Relaxed structures from a DFT study of Hg on Ga's site in GaN (P63mc)

They can include metastable forms, forms that only their symmetry keeps from distorting, and reference structures, such as a clean host or a free molecule. Many lattices were held, and may come from another functional.

A supercell with the defect (35 Ga, 1 Hg and 36 N atoms, charge -1), relaxed in r2SCAN:
72
Lattice="9.567 0 0 4.7835 8.2853 0 0 0 10.3854" pbc="T T T"
Ga 4.784 4.604 -0.001
Hg 9.567 1.842 0.069
N 3.188 1.839 1.964
N 6.38 1.839 1.964
N 4.784 4.604 1.957
N 7.976 4.603 1.964
N 11.159 4.603 1.964
N 6.38 7.368 1.964
N 9.567 7.365 1.954
N 12.755 7.368 1.964
N 9.567 1.841 2.282
Ga 4.784 0.92 2.592
Ga 3.186 3.681 2.592
Ga 6.382 3.681 2.593
Ga 9.567 3.702 2.65
Ga 4.784 6.449 2.592
Ga 7.974 6.445 2.592
Ga 11.161 6.445 2.592
Ga 1.612 0.911 2.65
Ga 7.955 0.911 2.65
N 4.784 0.917 4.548
N 3.192 3.685 4.548
N 6.375 3.684 4.548
N 4.784 6.441 4.548
N 7.976 6.447 4.548
N 11.158 6.447 4.548
N 1.619 0.907 4.604
N 7.948 0.907 4.604
N 9.567 3.711 4.604
Ga 3.203 1.846 5.202
Ga 6.365 1.846 5.202
Ga 9.567 1.841 5.182
Ga 4.784 4.603 5.197
Ga 7.963 4.613 5.202
Ga 11.172 4.613 5.202
Ga 6.381 7.352 5.202
Ga 9.567 7.365 5.201
Ga 12.753 7.352 5.202
N 9.567 1.842 7.146
N 3.206 1.853 7.14
N 6.361 1.853 7.14
N 7.954 4.612 7.139
N 11.181 4.612 7.139
N 6.376 7.344 7.139
N 12.758 7.344 7.139
N 4.784 4.603 7.153
N 9.567 7.365 7.157
Ga 1.61 0.912 7.765
Ga 4.784 0.925 7.81
Ga 7.957 0.912 7.764
Ga 3.189 3.683 7.798
Ga 6.379 3.683 7.798
Ga 9.567 3.701 7.764
Ga 4.784 6.445 7.798
Ga 7.969 6.442 7.809
Ga 11.165 6.442 7.81
N 1.794 0.806 9.649
N 7.774 0.806 9.649
N 9.567 3.912 9.649
N 4.784 0.925 9.756
N 3.19 3.683 9.754
N 6.377 3.684 9.754
N 4.784 6.444 9.754
N 7.97 6.443 9.756
N 11.165 6.443 9.756
Ga 3.199 1.833 10.384
Ga 6.369 1.833 10.384
Ga 7.976 4.616 10.383
Ga 11.158 4.616 10.384
Ga 6.391 7.362 10.383
Ga 9.567 7.365 10.374
Ga 12.743 7.362 10.383

A supercell with the defect (95 Ga, 1 Hg and 96 N atoms, charge -1), relaxed in r2SCAN:
192
Lattice="12.756 0 0 6.378 11.047 0 0 0 15.5782" pbc="T T T"
Ga 6.379 1.844 0.003
Hg 12.757 1.842 0.048
Ga 9.566 7.364 0.003
Ga 15.947 7.364 0.003
N 3.191 1.838 1.96
N 6.377 1.843 1.962
N 9.564 1.838 1.96
N 4.781 4.601 1.958
N 7.973 4.601 1.958
N 11.162 4.606 1.96
N 14.349 4.606 1.96
N 6.377 7.366 1.958
N 9.564 7.363 1.962
N 12.755 7.363 1.955
N 15.946 7.363 1.962
N 7.975 10.125 1.96
N 11.16 10.126 1.955
N 14.35 10.126 1.955
N 17.535 10.125 1.96
N 12.755 1.841 2.269
Ga 1.611 0.91 2.64
Ga 4.783 0.921 2.595
Ga 7.971 0.921 2.595
Ga 11.143 0.91 2.64
Ga 3.182 3.678 2.595
Ga 6.377 3.683 2.594
Ga 9.573 3.678 2.595
Ga 12.755 3.702 2.64
Ga 4.784 6.443 2.594
Ga 7.971 6.443 2.594
Ga 11.16 6.444 2.595
Ga 14.351 6.444 2.595
Ga 6.377 9.213 2.595
Ga 9.566 9.205 2.595
Ga 12.755 9.205 2.589
Ga 15.945 9.205 2.595
N 12.757 9.206 4.549
N 1.62 0.907 4.601
N 4.788 0.921 4.555
N 7.97 0.921 4.555
N 11.138 0.907 4.601
N 3.189 3.683 4.557
N 6.379 3.684 4.552
N 9.568 3.683 4.557
N 12.757 3.711 4.601
N 4.785 6.444 4.552
N 7.973 6.444 4.552
N 11.161 6.448 4.555
N 14.353 6.448 4.555
N 6.379 9.207 4.557
N 9.57 9.203 4.555
N 15.943 9.203 4.555
Ga 3.198 1.842 5.207
Ga 6.379 1.842 5.19
Ga 9.559 1.842 5.207
Ga 12.757 1.842 5.169
Ga 4.784 4.604 5.19
Ga 7.973 4.604 5.19
Ga 11.157 4.611 5.207
Ga 14.356 4.611 5.207
Ga 6.379 7.365 5.19
Ga 9.568 7.365 5.19
Ga 12.757 7.367 5.19
Ga 15.946 7.365 5.19
Ga 7.977 10.119 5.207
Ga 11.163 10.126 5.19
Ga 14.35 10.126 5.19
Ga 17.536 10.119 5.207
N 6.377 1.842 7.147
N 12.755 1.841 7.142
N 4.786 4.604 7.145
N 7.969 4.604 7.145
N 6.377 7.361 7.145
N 9.565 7.363 7.147
N 12.755 7.366 7.146
N 15.945 7.363 7.147
N 11.162 10.125 7.146
N 14.348 10.125 7.146
N 3.195 1.843 7.16
N 9.56 1.843 7.16
N 11.155 4.607 7.16
N 14.355 4.607 7.16
N 7.973 10.119 7.16
N 17.538 10.119 7.16
Ga 1.591 0.922 7.783
Ga 4.786 0.918 7.79
Ga 7.968 0.918 7.79
Ga 11.163 0.922 7.783
Ga 3.193 3.685 7.789
Ga 6.377 3.682 7.789
Ga 9.561 3.685 7.789
Ga 12.755 3.679 7.783
Ga 4.783 6.443 7.789
Ga 7.971 6.443 7.789
Ga 11.161 6.447 7.79
Ga 14.35 6.447 7.79
Ga 6.377 9.199 7.789
Ga 9.57 9.203 7.79
Ga 12.755 9.205 7.791
Ga 15.941 9.203 7.79
N 1.596 0.92 9.738
N 4.789 0.918 9.741
N 7.968 0.918 9.741
N 11.161 0.92 9.738
N 3.196 3.686 9.737
N 6.379 3.683 9.743
N 9.562 3.686 9.737
N 12.757 3.684 9.738
N 4.785 6.444 9.743
N 7.973 6.444 9.743
N 11.163 6.451 9.741
N 14.351 6.451 9.741
N 6.379 9.199 9.737
N 9.573 9.204 9.741
N 12.757 9.206 9.746
N 15.94 9.204 9.741
Ga 3.194 1.844 10.373
Ga 6.379 1.842 10.388
Ga 9.563 1.844 10.373
Ga 12.757 1.842 10.386
Ga 4.785 4.604 10.389
Ga 7.972 4.604 10.389
Ga 11.157 4.606 10.373
Ga 14.356 4.606 10.373
Ga 6.379 7.364 10.389
Ga 9.568 7.365 10.388
Ga 12.757 7.365 10.39
Ga 15.946 7.365 10.388
Ga 7.973 10.122 10.373
Ga 11.162 10.127 10.39
Ga 14.351 10.127 10.39
Ga 17.54 10.122 10.373
N 3.203 1.85 12.314
N 6.377 1.842 12.338
N 9.551 1.85 12.314
N 12.755 1.841 12.339
N 4.785 4.604 12.342
N 7.969 4.604 12.342
N 11.146 4.611 12.314
N 14.365 4.611 12.314
N 6.377 7.361 12.342
N 9.565 7.363 12.338
N 12.755 7.363 12.343
N 15.946 7.363 12.338
N 7.971 10.108 12.314
N 11.16 10.126 12.343
N 14.351 10.126 12.343
N 17.539 10.108 12.314
Ga 1.614 0.908 12.956
Ga 4.782 0.924 12.986
Ga 7.973 0.924 12.986
Ga 11.141 0.908 12.956
Ga 3.185 3.68 12.978
Ga 6.377 3.681 12.984
Ga 9.569 3.68 12.978
Ga 12.755 3.705 12.956
Ga 4.782 6.444 12.984
Ga 7.973 6.444 12.984
Ga 11.158 6.441 12.986
Ga 14.353 6.441 12.986
Ga 6.377 9.209 12.978
Ga 9.562 9.204 12.986
Ga 12.755 9.205 12.987
Ga 15.948 9.204 12.986
N 1.812 0.796 14.841
N 10.946 0.796 14.841
N 12.757 3.933 14.841
N 4.817 0.922 14.938
N 7.941 0.922 14.938
N 3.192 3.684 14.936
N 6.379 3.686 14.94
N 9.566 3.684 14.936
N 4.787 6.443 14.94
N 7.97 6.443 14.94
N 11.145 6.473 14.938
N 14.368 6.473 14.938
N 6.379 9.204 14.936
N 9.583 9.178 14.938
N 12.757 9.206 14.94
N 15.93 9.178 14.938
Ga 3.213 1.833 15.572
Ga 9.544 1.833 15.572
Ga 4.782 4.602 15.576
Ga 7.975 4.602 15.576
Ga 11.158 4.629 15.572
Ga 14.355 4.629 15.572
Ga 6.379 7.367 15.576
Ga 12.757 7.363 15.57
Ga 7.993 10.111 15.572
Ga 11.16 10.128 15.57
Ga 14.353 10.128 15.57
Ga 17.521 10.111 15.572

A supercell with the defect (35 Ga, 1 Hg and 36 N atoms, charge -1), relaxed in HSE06 with r2SCAN's correction to the forces for the k-mesh:
72
Lattice="9.5511 0 0 4.7755 8.2715 0 0 0 10.3603" pbc="T T T"
Hg 9.552 1.84 0.053
N 4.773 4.593 1.947
N 9.548 7.35 1.944
N 3.179 1.833 1.954
N 6.366 1.833 1.954
N 7.96 4.593 1.954
N 11.137 4.593 1.954
N 6.366 7.353 1.954
N 12.731 7.353 1.954
N 9.549 1.836 2.258
Ga 1.604 0.909 2.635
Ga 4.773 0.916 2.579
Ga 7.942 0.909 2.635
Ga 3.178 3.672 2.579
Ga 6.368 3.672 2.579
Ga 9.549 3.691 2.635
Ga 4.773 6.435 2.579
Ga 7.957 6.432 2.579
Ga 11.14 6.432 2.579
N 4.778 0.918 4.532
N 3.189 3.68 4.532
N 6.367 3.68 4.532
N 4.778 6.432 4.532
N 7.965 6.438 4.532
N 11.142 6.438 4.532
N 1.618 0.908 4.587
N 7.939 0.908 4.587
N 9.554 3.705 4.587
Ga 3.198 1.844 5.183
Ga 6.357 1.844 5.183
Ga 9.553 1.84 5.164
Ga 4.778 4.597 5.177
Ga 7.952 4.606 5.183
Ga 11.155 4.606 5.183
Ga 6.372 7.342 5.183
Ga 12.734 7.342 5.183
Ga 9.553 7.355 5.181
N 3.197 1.847 7.117
N 6.348 1.847 7.117
N 9.548 1.835 7.124
N 4.773 4.593 7.13
N 7.938 4.601 7.117
N 11.159 4.601 7.117
N 6.363 7.33 7.117
N 9.548 7.35 7.134
N 12.734 7.33 7.117
Ga 1.605 0.908 7.742
Ga 7.941 0.908 7.741
Ga 9.549 3.692 7.741
Ga 4.773 0.921 7.783
Ga 3.181 3.674 7.772
Ga 6.365 3.674 7.772
Ga 4.773 6.431 7.772
Ga 7.953 6.429 7.783
Ga 11.144 6.429 7.783
N 1.788 0.81 9.625
N 7.766 0.809 9.624
N 9.554 3.902 9.624
N 4.778 0.925 9.726
N 3.188 3.679 9.725
N 6.369 3.679 9.725
N 4.778 6.435 9.725
N 7.959 6.434 9.726
N 11.148 6.434 9.726
Ga 9.553 7.355 10.342
Ga 3.195 1.831 10.351
Ga 6.359 1.831 10.351
Ga 4.778 4.598 10.352
Ga 7.966 4.611 10.351
Ga 11.141 4.611 10.351
Ga 6.383 7.352 10.351
Ga 12.723 7.351 10.351

A supercell with the defect (35 Ga, 1 Hg and 36 N atoms, charge -1), relaxed in PBEsol with r2SCAN's correction to the forces for the k-mesh:
72
Lattice="9.5416 0 0 4.7708 8.2633 0 0 0 10.3637" pbc="T T T"
Hg 9.545 1.839 0.062
N 4.768 4.588 1.946
N 9.539 7.342 1.943
N 3.176 1.831 1.953
N 6.36 1.831 1.953
N 7.951 4.588 1.953
N 11.126 4.588 1.953
N 6.359 7.345 1.953
N 12.718 7.345 1.952
N 9.539 1.834 2.263
Ga 1.604 0.906 2.636
Ga 4.768 0.915 2.581
Ga 7.931 0.906 2.636
Ga 3.174 3.668 2.581
Ga 6.361 3.668 2.581
Ga 9.539 3.69 2.636
Ga 4.768 6.428 2.581
Ga 7.949 6.425 2.581
Ga 11.128 6.425 2.581
N 4.774 0.917 4.532
N 3.186 3.677 4.532
N 6.361 3.677 4.532
N 4.774 6.426 4.532
N 7.958 6.432 4.532
N 11.131 6.432 4.532
N 1.617 0.907 4.587
N 7.931 0.907 4.587
N 9.545 3.703 4.586
Ga 3.196 1.843 5.186
Ga 6.351 1.843 5.186
Ga 9.544 1.839 5.163
Ga 4.773 4.593 5.18
Ga 7.944 4.603 5.185
Ga 11.145 4.603 5.186
Ga 6.366 7.334 5.186
Ga 9.544 7.348 5.184
Ga 12.722 7.334 5.186
N 3.194 1.845 7.119
N 6.342 1.845 7.119
N 9.539 1.833 7.122
N 4.768 4.588 7.132
N 7.93 4.596 7.118
N 11.147 4.596 7.118
N 6.356 7.322 7.119
N 9.539 7.342 7.135
N 12.721 7.322 7.119
Ga 1.602 0.907 7.743
Ga 7.934 0.907 7.742
Ga 9.539 3.687 7.742
Ga 4.768 0.92 7.788
Ga 3.177 3.67 7.776
Ga 6.358 3.67 7.776
Ga 4.768 6.425 7.776
Ga 7.945 6.423 7.788
Ga 11.132 6.422 7.788
N 1.787 0.808 9.624
N 7.761 0.809 9.624
N 9.545 3.899 9.624
N 4.774 0.924 9.729
N 3.185 3.676 9.727
N 6.363 3.676 9.727
N 4.773 6.428 9.727
N 7.951 6.428 9.729
N 11.138 6.428 9.729
Ga 9.544 7.348 10.346
Ga 3.192 1.83 10.357
Ga 6.355 1.831 10.356
Ga 4.773 4.593 10.357
Ga 7.957 4.605 10.356
Ga 11.131 4.605 10.356
Ga 6.374 7.345 10.356
Ga 12.713 7.345 10.356
